Relaxed structures: W3MoSe4Te4

In W3MoSe4Te4, one Mo atom in 4 was replaced by Nb, Sb or Ta. All runs used one cell of 48 atoms, in which the atoms and the lattice relaxed.

Nb substituting for Mo in W3MoSe4Te4 (P-6m2), 1 in 4, relaxed in r2SCAN+rVV10:
{"group": "P-6m2", "cell": {"a": 6.864, "c": 27.202}, "sites": [["Mo", "3j", 0.3347, 0.1674, 0], ["Nb", "1c", "1/3", "2/3", 0], ["Se", "2g", 0, 0, 0.0587], ["Se", "2h", "1/3", "2/3", 0.175], ["Se", "6n", 0.3334, 0.1667, 0.175], ["Se", "6n", 0.5024, 0.0048, 0.0598], ["Te", "2g", 0, 0, 0.4323], ["Te", "2h", "1/3", "2/3", 0.302], ["Te", "6n", 0, 0.5, 0.4323], ["Te", "6n", 0.3333, 0.1666, 0.302], ["W", "1d", "1/3", "2/3", 0.5], ["W", "2g", 0, 0, 0.2339], ["W", "3k", 0.3334, 0.1667, 0.5], ["W", "6n", 0.5, 0, 0.2339]]}

Nb substituting for Mo in W3MoSe4Te4 (P-6m2), 1 in 4, relaxed in rVV10:
{"group": "P-6m2", "cell": {"a": 6.974, "c": 27.327}, "sites": [["Mo", "3j", 0.3347, 0.1674, 0], ["Nb", "1c", "1/3", "2/3", 0], ["Se", "2g", 0, 0, 0.0594], ["Se", "2h", "1/3", "2/3", 0.1741], ["Se", "6n", 0.3334, 0.1667, 0.1741], ["Se", "6n", 0.5022, 0.0045, 0.0605], ["Te", "2g", 0, 0, 0.4314], ["Te", "2h", "1/3", "2/3", 0.3029], ["Te", "6n", 0, 0.5, 0.4314], ["Te", "6n", 0.3333, 0.1667, 0.3028], ["W", "1d", "1/3", "2/3", 0.5], ["W", "2g", 0, 0, 0.2338], ["W", "3k", 0.3334, 0.1667, 0.5], ["W", "6n", 0.5, 0, 0.2339]]}

Sb substituting for Mo in W3MoSe4Te4 (P-6m2), 1 in 4, spin-polarized, relaxed in r2SCAN+rVV10:
{"group": "P-6m2", "cell": {"a": 6.93, "c": 27.186}, "sites": [["Mo", "3j", 0.3409, 0.1705, 0], ["Sb", "1c", "1/3", "2/3", 0], ["Se", "2g", 0, 0, 0.058], ["Se", "2h", "1/3", "2/3", 0.1762], ["Se", "6n", 0.3333, 0.1666, 0.1762], ["Se", "6n", 0.5098, 0.0196, 0.0608], ["Te", "2g", 0, 0, 0.4327], ["Te", "2h", "1/3", "2/3", 0.3025], ["Te", "6n", 0, 0.5, 0.4327], ["Te", "6n", 0.3334, 0.1667, 0.3025], ["W", "1d", "1/3", "2/3", 0.5], ["W", "2g", 0, 0, 0.2349], ["W", "3k", 0.3333, 0.1667, 0.5], ["W", "6n", 0.5, 0, 0.2349]]}

Sb substituting for Mo in W3MoSe4Te4 (P-6m2), 1 in 4, spin-polarized, relaxed in rVV10:
{"group": "P-6m2", "cell": {"a": 7.049, "c": 27.222}, "sites": [["Mo", "3j", 0.3415, 0.1707, 0], ["Sb", "1c", "1/3", "2/3", 0], ["Se", "2g", 0, 0, 0.0587], ["Se", "2h", "1/3", "2/3", 0.1746], ["Se", "6n", 0.3331, 0.1665, 0.1747], ["Se", "6n", 0.511, 0.0219, 0.062], ["Te", "2g", 0, 0, 0.4317], ["Te", "2h", "1/3", "2/3", 0.3029], ["Te", "6n", 0, 0.5, 0.4317], ["Te", "6n", 0.3334, 0.1667, 0.3029], ["W", "1d", "1/3", "2/3", 0.5], ["W", "2g", 0, 0, 0.2343], ["W", "3k", 0.3333, 0.1667, 0.5], ["W", "6n", 0, 0.5, 0.2342]]}

Ta substituting for Mo in W3MoSe4Te4 (P-6m2), 1 in 4, relaxed in r2SCAN+rVV10:
{"group": "P-6m2", "cell": {"a": 6.863, "c": 27.213}, "sites": [["Mo", "3j", 0.3338, 0.1669, 0], ["Se", "2g", 0, 0, 0.0588], ["Se", "2h", "1/3", "2/3", 0.1751], ["Se", "6n", 0.3334, 0.1667, 0.175], ["Se", "6n", 0.5018, 0.0035, 0.0596], ["Ta", "1c", "1/3", "2/3", 0], ["Te", "2g", 0, 0, 0.4323], ["Te", "2h", "1/3", "2/3", 0.3021], ["Te", "6n", 0, 0.5, 0.4323], ["Te", "6n", 0.3333, 0.1667, 0.3021], ["W", "1d", "1/3", "2/3", 0.5], ["W", "2g", 0, 0, 0.2339], ["W", "3k", 0.3333, 0.1667, 0.5], ["W", "6n", 0.5, 0.0001, 0.234]]}

Ta substituting for Mo in W3MoSe4Te4 (P-6m2), 1 in 4, relaxed in rVV10:
{"group": "P-6m2", "cell": {"a": 6.974, "c": 27.333}, "sites": [["Mo", "3j", 0.3337, 0.1669, 0], ["Se", "2g", 0, 0, 0.0596], ["Se", "2h", "1/3", "2/3", 0.1743], ["Se", "6n", 0.3334, 0.1667, 0.1742], ["Se", "6n", 0.5017, 0.0034, 0.0604], ["Ta", "1c", "1/3", "2/3", 0], ["Te", "2g", 0, 0, 0.4314], ["Te", "2h", "1/3", "2/3", 0.303], ["Te", "6n", 0.3333, 0.1667, 0.3029], ["Te", "6n", 0.5, 0, 0.4314], ["W", "1d", "1/3", "2/3", 0.5], ["W", "2g", 0, 0, 0.2339], ["W", "3k", 0.3333, 0.1667, 0.5], ["W", "6n", 0.5, 0.0001, 0.234]]}
